Relaxed structures: Ta3VO10

A uniaxial stress strained Ta3VO10 along [100]. Positive strain is tensile. Indices refer to the conventional cell of the ordered crystal (Pm). The atoms and the rest of the lattice relaxed, so that the only stress is the imposed one.

Ta3VO10 (Pm), -2% uniaxial strain along [100], relaxed in r2SCAN (VASP):
{"group": "Pm", "cell": {"a": 3.818, "b": 3.8, "c": 12.78, "beta": 90.3}, "sites": [["O", "1a", 0.0049, 0, 0.6766], ["O", "1a", 0.4838, 0, 0.85], ["O", "1a", 0.4945, 0, 0.1532], ["O", "1a", 0.9911, 0, 0.9956], ["O", "1a", 0.9971, 0, 0.3193], ["O", "1b", 0.0007, 0.5, 0.5108], ["O", "1b", 0.4979, 0.5, 0.3639], ["O", "1b", 0.4993, 0.5, 0.6508], ["O", "1b", 0.9921, 0.5, 0.8042], ["O", "1b", 0.9953, 0.5, 0.188], ["Ta", "1a", 0.9728, 0, 0.8426], ["Ta", "1a", 0.9944, 0, 0.1417], ["Ta", "1b", 0.9981, 0.5, 0.3585], ["V", "1b", 0.0779, 0.5, 0.6448]]}

Ta3VO10 (Pm), -2% uniaxial strain along [100], relaxed in PBE (VASP):
{"group": "Pm", "cell": {"a": 3.851, "b": 3.828, "c": 12.878, "beta": 90.28}, "sites": [["O", "1a", 0.0041, 0, 0.6771], ["O", "1a", 0.4848, 0, 0.8507], ["O", "1a", 0.4946, 0, 0.1518], ["O", "1a", 0.9914, 0, 0.9958], ["O", "1a", 0.9973, 0, 0.3197], ["O", "1b", 0.0008, 0.5, 0.5107], ["O", "1b", 0.4969, 0.5, 0.6498], ["O", "1b", 0.4982, 0.5, 0.3645], ["O", "1b", 0.9922, 0.5, 0.8049], ["O", "1b", 0.9954, 0.5, 0.1882], ["Ta", "1a", 0.9731, 0, 0.8427], ["Ta", "1a", 0.9944, 0, 0.1415], ["Ta", "1b", 0.9989, 0.5, 0.3583], ["V", "1b", 0.0779, 0.5, 0.6444]]}

Ta3VO10 (Pm), -1% uniaxial strain along [100], relaxed in r2SCAN (VASP):
{"group": "Pm", "cell": {"a": 3.857, "b": 3.794, "c": 12.757, "beta": 90.3}, "sites": [["O", "1a", 0.0075, 0, 0.6767], ["O", "1a", 0.4826, 0, 0.8479], ["O", "1a", 0.4949, 0, 0.1506], ["O", "1a", 0.9916, 0, 0.9956], ["O", "1a", 0.997, 0, 0.3195], ["O", "1b", 0.0017, 0.5, 0.5114], ["O", "1b", 0.4973, 0.5, 0.3622], ["O", "1b", 0.4997, 0.5, 0.6508], ["O", "1b", 0.9934, 0.5, 0.8045], ["O", "1b", 0.9953, 0.5, 0.1884], ["Ta", "1a", 0.964, 0, 0.8437], ["Ta", "1a", 0.9957, 0, 0.1427], ["Ta", "1b", 0.996, 0.5, 0.36], ["V", "1b", 0.0834, 0.5, 0.6461]]}

Ta3VO10 (Pm), -1% uniaxial strain along [100], relaxed in PBE (VASP):
{"group": "Pm", "cell": {"a": 3.891, "b": 3.822, "c": 12.855, "beta": 90.21}, "sites": [["O", "1a", 0.0055, 0, 0.6772], ["O", "1a", 0.4824, 0, 0.8488], ["O", "1a", 0.4923, 0, 0.1496], ["O", "1a", 0.9903, 0, 0.9958], ["O", "1a", 0.9985, 0, 0.3197], ["O", "1b", 0.0021, 0.5, 0.5111], ["O", "1b", 0.4958, 0.5, 0.6498], ["O", "1b", 0.5024, 0.5, 0.3629], ["O", "1b", 0.9922, 0.5, 0.8052], ["O", "1b", 0.9961, 0.5, 0.1884], ["Ta", "1a", 0.9624, 0, 0.8437], ["Ta", "1a", 0.9851, 0, 0.1424], ["Ta", "1b", 0.013, 0.5, 0.3596], ["V", "1b", 0.0819, 0.5, 0.6456]]}

Ta3VO10 (Pm), +1% uniaxial strain along [100], relaxed in r2SCAN (VASP):
{"group": "Pm", "cell": {"a": 3.935, "b": 3.787, "c": 12.677, "beta": 90.59}, "sites": [["O", "1a", 0.0088, 0, 0.6767], ["O", "1a", 0.4825, 0, 0.8466], ["O", "1a", 0.5081, 0, 0.1488], ["O", "1a", 0.9959, 0, 0.3196], ["O", "1a", 0.9977, 0, 0.9959], ["O", "1b", 0.4872, 0.5, 0.3611], ["O", "1b", 0.4956, 0.5, 0.6504], ["O", "1b", 0.9949, 0.5, 0.8049], ["O", "1b", 0.999, 0.5, 0.1886], ["O", "1b", 0.9994, 0.5, 0.5115], ["Ta", "1a", 0.0389, 0, 0.144], ["Ta", "1a", 0.9479, 0, 0.8443], ["Ta", "1b", 0.9556, 0.5, 0.3604], ["V", "1b", 0.0887, 0.5, 0.6472]]}

Ta3VO10 (Pm), +1% uniaxial strain along [100], relaxed in PBE (VASP):
{"group": "Pm", "cell": {"a": 3.969, "b": 3.815, "c": 12.774, "beta": 90.55}, "sites": [["O", "1a", 0.0082, 0, 0.6772], ["O", "1a", 0.485, 0, 0.8475], ["O", "1a", 0.5069, 0, 0.1481], ["O", "1a", 0.9957, 0, 0.3198], ["O", "1a", 0.9983, 0, 0.9961], ["O", "1b", 0.4884, 0.5, 0.3617], ["O", "1b", 0.4928, 0.5, 0.6492], ["O", "1b", 0.9954, 0.5, 0.8055], ["O", "1b", 0.9988, 0.5, 0.1885], ["O", "1b", 0.9992, 0.5, 0.5112], ["Ta", "1a", 0.0399, 0, 0.1438], ["Ta", "1a", 0.9488, 0, 0.8445], ["Ta", "1b", 0.9545, 0.5, 0.3601], ["V", "1b", 0.0882, 0.5, 0.6467]]}

Ta3VO10 (Pm), +2% uniaxial strain along [100], relaxed in r2SCAN (VASP):
{"group": "Pm", "cell": {"a": 3.974, "b": 3.784, "c": 12.637, "beta": 90.66}, "sites": [["O", "1a", 0.0104, 0, 0.6768], ["O", "1a", 0.4835, 0, 0.8463], ["O", "1a", 0.5097, 0, 0.1485], ["O", "1a", 0.9947, 0, 0.3196], ["O", "1a", 0.9991, 0, 0.9959], ["O", "1b", 0.4855, 0.5, 0.361], ["O", "1b", 0.4944, 0.5, 0.6501], ["O", "1b", 0.9957, 0.5, 0.805], ["O", "1b", 0.9989, 0.5, 0.5115], ["O", "1b", 0.9999, 0.5, 0.1886], ["Ta", "1a", 0.0487, 0, 0.1445], ["Ta", "1a", 0.9419, 0, 0.8443], ["Ta", "1b", 0.9457, 0.5, 0.3604], ["V", "1b", 0.092, 0.5, 0.6474]]}

Ta3VO10 (Pm), +2% uniaxial strain along [100], relaxed in PBE (VASP):
{"group": "Pm", "cell": {"a": 4.009, "b": 3.812, "c": 12.737, "beta": 90.6}, "sites": [["O", "1a", 0.0094, 0, 0.6772], ["O", "1a", 0.486, 0, 0.8472], ["O", "1a", 0.508, 0, 0.1478], ["O", "1a", 0.9952, 0, 0.3198], ["O", "1a", 0.9994, 0, 0.9961], ["O", "1b", 0.4879, 0.5, 0.3615], ["O", "1b", 0.491, 0.5, 0.6489], ["O", "1b", 0.9958, 0.5, 0.8057], ["O", "1b", 0.9988, 0.5, 0.5112], ["O", "1b", 0.9998, 0.5, 0.1885], ["Ta", "1a", 0.0491, 0, 0.1442], ["Ta", "1a", 0.9427, 0, 0.8446], ["Ta", "1b", 0.9461, 0.5, 0.3602], ["V", "1b", 0.0909, 0.5, 0.647]]}

Ta3VO10 (Pm), +2% uniaxial strain along [100], other dimensions held, relaxed in r2SCAN (VASP):
{"group": "Pm", "cell": {"a": 3.974, "b": 3.791, "c": 12.717, "beta": 90.51}, "sites": [["O", "1a", 0.0095, 0, 0.6774], ["O", "1a", 0.4852, 0, 0.8467], ["O", "1a", 0.5071, 0, 0.1482], ["O", "1a", 0.9957, 0, 0.3195], ["O", "1a", 0.9985, 0, 0.996], ["O", "1b", 0.4883, 0.5, 0.3612], ["O", "1b", 0.4925, 0.5, 0.6498], ["O", "1b", 0.9956, 0.5, 0.8049], ["O", "1b", 0.9991, 0.5, 0.1888], ["O", "1b", 0.9996, 0.5, 0.5114], ["Ta", "1a", 0.0452, 0, 0.144], ["Ta", "1a", 0.9444, 0, 0.8447], ["Ta", "1b", 0.9493, 0.5, 0.3605], ["V", "1b", 0.0899, 0.5, 0.647]]}

Ta3VO10 (Pm), +2% uniaxial strain along [100], other dimensions held, relaxed in PBE (VASP):
{"group": "Pm", "cell": {"a": 4.009, "b": 3.818, "c": 12.812, "beta": 90.49}, "sites": [["O", "1a", 0.0083, 0, 0.6778], ["O", "1a", 0.4878, 0, 0.8475], ["O", "1a", 0.506, 0, 0.1476], ["O", "1a", 0.9959, 0, 0.3197], ["O", "1a", 0.9993, 0, 0.9962], ["O", "1b", 0.4891, 0.5, 0.6486], ["O", "1b", 0.49, 0.5, 0.3617], ["O", "1b", 0.996, 0.5, 0.8056], ["O", "1b", 0.9992, 0.5, 0.5111], ["O", "1b", 0.9992, 0.5, 0.1887], ["Ta", "1a", 0.0463, 0, 0.1438], ["Ta", "1a", 0.9451, 0, 0.8449], ["Ta", "1b", 0.9489, 0.5, 0.3602], ["V", "1b", 0.0888, 0.5, 0.6465]]}
